Ba2MnCoO6 (P4/mmm)

The starting structure is that of BaFeO3 (Pm-3m), with Fe replaced by equal parts of Mn and Co in one ordered arrangement.

Quantum ESPRESSO relaxed the cell in PBE, with GBRV 1.5 ultrasoft PBE pseudopotentials, cutoffs of 45 Ry for the orbitals and 360 Ry for the density, and Gaussian smearing of 0.1 eV. That geometry also served for PBE+U (VASP; U = 3.7 eV on Cr d, U = 4 eV on Mn d, U = 3.32 eV on Co d, U = 6.2 eV on Ni d). A copy was also relaxed with the machine-learned potential MACE-MPA-0.

Computing times, on virtual CPUs of a shared server
Method | k-points | One run
PBE (Quantum ESPRESSO) | 8×8×4 | 2.2 min on 8 CPUs
PBE+U (VASP) | 8×8×4 | not given
r2SCAN (VASP) | 8×8×4 | not given
MACE-MPA-0 | n/a | under 1 s on 1 CPU
One run is the wall time to compute the 10-atom cell from scratch, at fixed geometry with those k-points, plus any analysis of its bands, orbitals and charges, which differs between methods.

A machine-learned potential finds that this structure, once disturbed, distorts and gains at least 29 meV per atom. PBE often misses the gap of magnetic compounds like this one. The formation energy's elemental references include antiferromagnetic fcc Mn. Bulk Ba2MnCoO6 was computed with parallel spins. At its relaxed geometry under PBE, one antiparallel start ends about 95 meV per magnetic atom higher, and no other order was tried.

The crystal is tetragonal (P4/mmm). Its primitive cell in fractional coordinates:
a, b, c = 3.901, 3.901, 8.167 Å; α, β, γ = 90°, 90°, 90°
O 0.5 0.5 0.7645
O 0 0.5 0
O 0.5 0 0
O 0.5 0.5 0.2355
O 0 0.5 0.5
O 0.5 0 0.5
Mn 0.5 0.5 0
Co 0.5 0.5 0.5
Ba 0 0 0.7525
Ba 0 0 0.2475

Property | Method and value
Formation energy (eV/atom) | PBE gives −1.874
Spin moment per atom (μB) | PBE gives 0.60, PBE+U gives 0.68
Volume per atom (Å³) | PBE gives 12.43, MACE-MPA-0 gives 13.12
Bulk modulus (GPa) | MACE-MPA-0 gives 82

It has no band gap in PBE, and the states at the Fermi level are mainly O p, Co d and Mn d.

At 0 K, MACE-MPA-0 finds it unstable, with imaginary vibration at the zone centre (down to 137i cm⁻¹).